Relaxed structures from a DFT study of B on Zn's site in ZnSe (F-43m)

They can include metastable forms and reference structures, such as a clean host or a free molecule. Learned potentials proposed many of the starting structures, and made any amorphous part.

A periodic cell (BSe27Zn26, charge -3), relaxed in HSE06:
54
Lattice="-8.4998 0 8.4998 0 8.4998 8.4998 -8.4998 8.4998 0" pbc="T T T"
Zn -8.092 10.94 3.117
Zn -6.4 9.235 3.296
Se -4.248 4.28 4.15
Se -7.156 7.04 4.244
Se -10.026 9.858 4.283
Zn -2.872 2.861 5.603
Zn -5.68 5.684 5.593
Zn -2.812 8.439 5.641
Zn -8.577 8.449 5.667
Zn -8.101 2.404 5.919
Zn -6.146 0.568 5.979
Se -7.095 9.907 7.042
Se -7.003 4.265 7.075
Se -9.924 7.006 7.134
Se -4.247 7.026 7.068
Se -12.701 9.979 7.093
Se -9.977 12.775 7.054
B -7.802 0.69 7.404
Zn -8.509 11.363 8.438
Zn -8.504 5.56 8.524
Zn -14.146 5.828 8.531
Zn -11.402 8.425 8.496
Zn -5.665 8.501 8.453
Zn -11.158 2.801 8.59
Zn -14.152 11.334 8.582
Zn -11.323 14.188 8.615
Se -15.765 9.697 9.269
Se -9.954 9.935 9.842
Se -7.125 12.825 9.836
Se -7.043 7.022 9.876
Se -4.194 9.863 9.866
Se -9.888 15.604 9.906
Se -12.798 7.17 10
Se -12.751 12.733 10.017
Se -9.719 4.097 10.061
Zn -11.306 5.638 11.128
Zn -5.604 11.419 11.111
Zn -8.522 8.476 11.185
Zn -11.254 11.364 11.425
Zn -8.659 14.135 11.361
Zn -11.364 16.826 11.365
Zn -14.106 14.236 11.454
Se -7.02 9.94 12.393
Se -9.94 7.08 12.638
Se -12.682 9.928 12.812
Se -9.78 12.597 12.905
Se -15.551 12.859 12.88
Se -12.788 15.624 12.907
Zn -8.57 5.746 14.147
Zn -11.316 14.099 14.102
Zn -14.087 11.401 14.211
Se -15.752 15.64 15.611
Se -9.879 9.666 15.69
Se -12.679 12.748 15.704

A periodic cell (BSe27Zn26, charge -2, net moment 1 μB), relaxed in HSE06:
54
Lattice="-8.4998 0 8.4998 0 8.4998 8.4998 -8.4998 8.4998 0" pbc="T T T"
Se -4.24 4.306 4.193
Se -7.138 7.081 4.192
Se -9.934 9.927 4.197
Zn -2.808 2.892 5.619
Zn -5.643 5.769 5.602
Zn -8.516 8.523 5.621
Zn -7.893 2.341 6.17
Se -12.751 9.969 7.023
Se -6.963 4.398 7.109
Se -9.936 7.096 7.057
Se -4.245 7.064 7.098
Se -7.105 9.916 7.079
Se -9.93 12.807 7.071
B -8.137 0.906 7.623
Se -1.663 9.299 7.74
Zn -5.621 2.908 8.529
Zn -8.5 5.713 8.478
Zn -5.659 8.51 8.488
Zn -11.355 8.558 8.452
Zn -8.509 11.388 8.477
Zn -11.293 14.225 8.611
Se -15.771 9.902 9.542
Se -12.811 7.139 9.846
Se -9.943 4.301 9.879
Se -7.067 7.077 9.923
Se -9.927 9.943 9.902
Se -4.248 9.899 9.927
Se -7.128 12.804 9.913
Se -12.689 12.714 10.001
Se -9.824 15.468 10.044
Zn -8.489 2.802 11.216
Zn -14.343 8.562 11.181
Zn -5.64 11.397 11.232
Zn -11.358 5.761 11.277
Zn -8.49 8.537 11.302
Zn -11.298 16.898 11.282
Zn -14.162 14.137 11.357
Zn -11.267 11.344 11.482
Zn -8.675 13.974 11.517
Se -6.957 9.902 12.617
Se -9.918 7.134 12.729
Se -12.813 9.863 12.728
Se -15.635 12.73 12.727
Se -12.693 15.493 12.776
Se -9.769 12.435 13.066
Zn -14.185 11.347 14.141
Zn -14.125 16.961 14.103
Zn -8.444 5.765 14.207
Zn -11.302 8.549 14.207
Zn -11.27 14.023 14.159
Se -12.81 12.755 15.607
Se -15.757 15.932 15.604
Zn -14.346 14.302 16.905
Zn -11.318 11.326 16.964

A periodic cell (BSe27Zn26, charge +1), relaxed in DD-RSH-CAM:
54
Lattice="-8.4998 0 8.4998 0 8.4998 8.4998 -8.4998 8.4998 0" pbc="T T T"
Zn -2.806 2.81 0.028
Zn -5.699 5.703 0.028
Zn -2.805 0.04 2.807
Zn -5.664 2.837 2.837
Zn -0.028 2.81 2.805
Zn -8.47 5.698 2.806
Zn -2.837 5.668 2.838
Zn -5.7 8.485 2.798
Se -4.248 4.245 4.251
Se -7.083 7.088 4.252
Se -9.904 9.91 4.256
Zn -5.689 0.039 5.69
Zn -8.475 2.808 5.696
Zn -2.835 2.838 5.665
Zn -5.662 5.667 5.662
Zn -0.029 5.702 5.698
Zn -8.496 8.499 5.684
Zn -2.801 8.484 5.699
Se -7.088 4.25 7.088
Se -9.92 7.076 7.081
Se -4.251 7.088 7.085
Se -12.743 9.909 7.094
Se -7.077 9.919 7.079
Se -9.909 12.741 7.089
Zn -5.694 2.811 8.471
Zn -8.499 5.686 8.5
Zn -2.801 5.702 8.469
Zn -11.315 8.499 8.504
Zn -5.684 8.5 8.497
Zn -8.499 11.317 8.501
B -8.5 16.984 8.503
Se -15.778 9.723 9.719
Se -9.73 15.768 9.734
Se -9.911 4.251 9.912
Se -12.747 7.087 9.916
Se -7.078 7.076 9.921
Se -9.921 9.919 9.922
Se -4.254 9.91 9.907
Se -7.086 12.742 9.913
Se -12.745 12.752 9.897
Zn -8.502 8.5 11.315
Zn -11.338 11.342 11.336
Zn -14.162 14.167 11.336
Se -9.913 7.089 12.749
Se -7.093 9.909 12.747
Se -9.899 12.749 12.748
Se -12.747 15.598 12.748
Se -12.75 9.896 12.751
Se -15.601 12.752 12.753
Zn -14.163 11.343 14.162
Zn -11.338 14.168 14.162
Se -12.752 12.751 15.603
Se -9.718 9.721 15.781
Se -15.767 15.774 15.769

A periodic cell (BSe27Zn26, net moment 1 μB), relaxed in DD-RSH-CAM:
54
Lattice="-8.4998 0 8.4998 0 8.4998 8.4998 -8.4998 8.4998 0" pbc="T T T"
Zn -2.8 2.802 0.025
Zn -0.021 2.803 2.795
Zn -5.675 2.856 2.82
Zn -5.718 8.498 2.782
Se -4.253 4.257 4.25
Se -7.101 7.089 4.239
Se -9.931 9.912 4.242
Zn -8.477 2.799 5.701
Zn -2.826 2.854 5.671
Zn -5.666 5.689 5.658
Zn -8.51 8.517 5.664
Zn -2.785 8.489 5.713
Se -7.085 4.264 7.08
Se -9.927 7.083 7.071
Se -4.247 7.089 7.096
Se -12.755 9.915 7.066
Se -7.084 9.925 7.078
Se -9.909 12.78 7.089
Zn -5.703 2.805 8.477
Zn -8.503 5.693 8.493
B -16.991 8.508 8.502
Zn -11.332 8.519 8.487
Zn -5.675 8.515 8.502
Zn -8.504 11.347 8.495
Zn -11.301 14.217 8.536
Se -15.768 9.762 9.725
Se -9.786 15.768 9.771
Se -9.914 4.267 9.913
Se -12.757 7.092 9.899
Se -7.08 7.082 9.921
Se -9.92 9.925 9.916
Se -4.251 9.91 9.924
Se -12.766 12.731 9.898
Se -7.098 12.778 9.905
Zn -11.343 5.685 11.333
Zn -8.496 8.517 11.326
Zn -11.345 11.342 11.338
Zn -14.165 14.158 11.335
Zn -8.543 14.22 11.29
Zn -11.317 16.958 11.307
Se -9.904 7.087 12.749
Se -7.072 9.917 12.746
Se -15.602 12.732 12.734
Se -12.753 15.571 12.747
Se -12.748 9.882 12.75
Se -9.897 12.727 12.761
Zn -14.161 11.342 14.153
Zn -16.965 14.219 14.198
Zn -11.342 14.156 14.155
Zn -14.191 16.963 14.182
Se -12.737 12.728 15.599
Se -15.722 15.767 15.717
Se -9.729 9.75 15.776
Zn -14.206 14.218 16.963

A periodic cell (BSe27Zn26, charge -1), relaxed in DD-RSH-CAM:
54
Lattice="-8.4998 0 8.4998 0 8.4998 8.4998 -8.4998 8.4998 0" pbc="T T T"
Zn -5.639 2.905 2.734
Zn -5.812 8.515 2.703
Se -4.24 4.303 4.196
Se -7.138 7.073 4.19
Se -9.933 9.927 4.191
Zn -2.802 2.896 5.613
Zn -5.652 5.752 5.603
Zn -8.511 8.52 5.618
Zn -5.704 11.35 5.649
Zn -7.838 2.291 6.204
Se -9.946 7.106 7.041
Se -12.755 9.987 7.019
Se -6.988 4.38 7.114
Se -4.253 7.06 7.093
Se -7.11 9.917 7.077
Se -9.927 12.812 7.072
B -8.069 0.82 7.661
Se -1.6 9.308 7.712
Zn -11.341 8.578 8.436
Zn -8.507 5.733 8.461
Zn -5.661 8.511 8.481
Zn -14.125 11.406 8.536
Zn -8.506 11.383 8.479
Zn -11.297 14.237 8.612
Se -15.746 9.864 9.603
Se -9.942 4.302 9.855
Se -7.073 7.083 9.913
Se -12.776 7.151 9.852
Se -4.251 9.907 9.916
Se -9.936 9.963 9.898
Se -7.133 12.812 9.917
Se -12.695 12.724 10.007
Se -9.807 15.484 10.022
Zn -8.542 2.816 11.211
Zn -11.355 5.739 11.28
Zn -8.493 8.55 11.276
Zn -14.172 14.154 11.347
Zn -11.295 16.901 11.261
Zn -11.271 11.353 11.488
Zn -8.696 13.978 11.522
Se -6.965 9.899 12.612
Se -9.933 7.158 12.703
Se -12.835 9.869 12.729
Se -15.661 12.756 12.733
Se -12.687 15.493 12.765
Se -9.769 12.423 13.086
Zn -14.101 16.978 14.085
Zn -8.535 5.786 14.179
Zn -11.32 8.536 14.203
Zn -11.271 14.022 14.156
Se -12.841 12.777 15.62
Se -15.724 15.895 15.602
Zn -11.322 11.321 16.967
Zn -14.312 14.309 16.986

A periodic cell (BSe27Zn26, charge -3), relaxed in DD-RSH-CAM:
54
Lattice="-8.4998 0 8.4998 0 8.4998 8.4998 -8.4998 8.4998 0" pbc="T T T"
Zn -8.092 10.948 3.092
Zn -6.365 9.21 3.262
Se -4.247 4.283 4.149
Se -7.149 7.033 4.238
Se -10.027 9.867 4.274
Zn -2.875 2.863 5.603
Zn -5.679 5.678 5.595
Zn -2.805 8.433 5.65
Zn -8.575 8.451 5.654
Zn -8.127 2.407 5.899
Zn -6.126 0.533 5.96
Se -7.095 9.906 7.03
Se -7.002 4.254 7.075
Se -9.924 7.008 7.143
Se -4.249 7.023 7.069
Se -12.703 9.983 7.1
Se -9.983 12.776 7.054
B -7.797 0.69 7.401
Zn -5.667 8.502 8.447
Zn -8.507 11.36 8.427
Zn -8.5 5.551 8.524
Zn -14.153 5.844 8.532
Zn -11.411 8.427 8.503
Zn -11.142 2.795 8.589
Zn -14.158 11.324 8.597
Zn -11.32 14.192 8.616
Se -15.784 9.681 9.273
Se -9.95 9.939 9.835
Se -7.127 12.825 9.828
Se -7.042 7.023 9.871
Se -4.197 9.865 9.859
Se -9.88 15.617 9.903
Se -12.82 7.195 10.023
Se -12.749 12.742 10.032
Se -9.712 4.096 10.075
Zn -11.313 5.644 11.128
Zn -5.601 11.424 11.108
Zn -8.523 8.475 11.182
Zn -11.245 11.358 11.426
Zn -8.651 14.131 11.354
Zn -11.368 16.836 11.362
Zn -14.113 14.246 11.463
Se -7.02 9.942 12.387
Se -9.941 7.083 12.635
Se -12.668 9.924 12.815
Se -9.773 12.597 12.916
Se -15.556 12.864 12.883
Se -12.797 15.643 12.925
Zn -11.321 14.101 14.115
Zn -8.578 5.747 14.15
Zn -14.087 11.398 14.204
Se -15.773 15.644 15.626
Se -9.87 9.644 15.71
Se -12.681 12.749 15.722

A periodic cell (BSe27Zn26, charge -2, net moment 1 μB), relaxed in DD-RSH-CAM:
54
Lattice="-8.4998 0 8.4998 0 8.4998 8.4998 -8.4998 8.4998 0" pbc="T T T"
Se -4.238 4.318 4.188
Se -7.13 7.103 4.177
Se -9.931 9.939 4.191
Zn -2.809 2.909 5.615
Zn -5.616 5.807 5.588
Zn -8.51 8.536 5.622
Zn -8.036 2.479 6.113
Se -12.738 9.982 7.023
Se -6.938 4.451 7.099
Se -9.928 7.108 7.053
Se -4.227 7.073 7.111
Se -7.096 9.916 7.084
Se -9.922 12.797 7.082
B -8.163 1.024 7.635
Se -1.664 9.292 7.752
Zn -5.608 2.944 8.496
Zn -8.481 5.732 8.48
Zn -11.385 8.536 8.462
Zn -5.651 8.511 8.503
Zn -8.521 11.369 8.495
Zn -11.266 14.232 8.611
Se -15.77 9.966 9.554
Se -12.859 7.067 9.773
Se -9.959 4.319 9.852
Se -7.051 7.079 9.944
Se -9.928 9.898 9.91
Se -7.134 12.779 9.925
Se -4.255 9.895 9.962
Se -12.661 12.711 10.001
Se -9.817 15.457 10.084
Zn -14.338 8.512 11.099
Zn -8.534 2.842 11.203
Zn -11.362 5.789 11.269
Zn -8.485 8.517 11.339
Zn -5.655 11.386 11.26
Zn -11.31 16.887 11.305
Zn -14.141 14.127 11.354
Zn -11.267 11.294 11.47
Zn -8.634 13.953 11.525
Se -12.818 9.806 12.69
Se -6.976 9.909 12.651
Se -15.617 12.703 12.703
Se -9.877 7.077 12.762
Se -12.708 15.489 12.813
Se -9.767 12.412 13.076
Zn -14.164 11.314 14.121
Zn -14.148 16.973 14.131
Zn -11.276 8.518 14.192
Zn -11.259 14.024 14.182
Zn -16.827 14.229 14.312
Se -12.777 12.702 15.581
Se -15.804 16.055 15.657
Zn -14.452 14.225 16.752
Zn -11.322 11.298 16.964
